Tetragonal La2CoCuSb4 from first principles

The starting structure is that of LaCuSb2 (P4/nmm), with 1/2 of the Cu replaced by Co in one ordered arrangement.

We optimised the atoms and lattice with plane-wave PBE in VASP, keeping the symmetry. For comparison we relaxed it with the machine-learned potential PET-OMat-S.

Computing times, on virtual CPUs of a shared server
Method | k-points | One run
PBE (VASP) | 9×9×4 | 4.2 min on 6 CPUs
PET-OMat-S | n/a | under 1 s on 1 CPU
One run is the wall time to compute the 8-atom cell from scratch, at fixed geometry with those k-points, plus any analysis of its bands, orbitals and charges, which differs between methods.

The density of states is a broadened average over interpolated bands, and can be 20% or more from the value at the Fermi level itself. The spins were started parallel, and another order may lie lower.

Property | PBE | PET-OMat-S
Formation energy (eV/atom) | −0.666 | −0.659
Spin moment per atom (μB) | 0.15 | n/a
Volume per atom (Å³) | 24.93 | 24.75
Bulk modulus (GPa) | n/a | 65
Density of states at E_F (states/eV per atom) | 0.69 | n/a

It has no band gap in PBE.

At 0 K, PET-OMat-S finds no imaginary vibration in a supercell of 32 atoms.

data_La2CoCuSb4
_symmetry_space_group_name_H-M 'P-4m2'
_symmetry_Int_Tables_number 115
_cell_length_a 4.445
_cell_length_b 4.445
_cell_length_c 10.092
_cell_angle_alpha 90
_cell_angle_beta 90
_cell_angle_gamma 90
loop_
_atom_site_label
_atom_site_fract_x
_atom_site_fract_y
_atom_site_fract_z
Co1 0.5 0.5 0.5
Cu1 0 0 0.5
Sb1 0.5 0.5 0
Sb2 0 0 0
Sb3 0 0.5 0.3637
La1 0.5 0 0.2581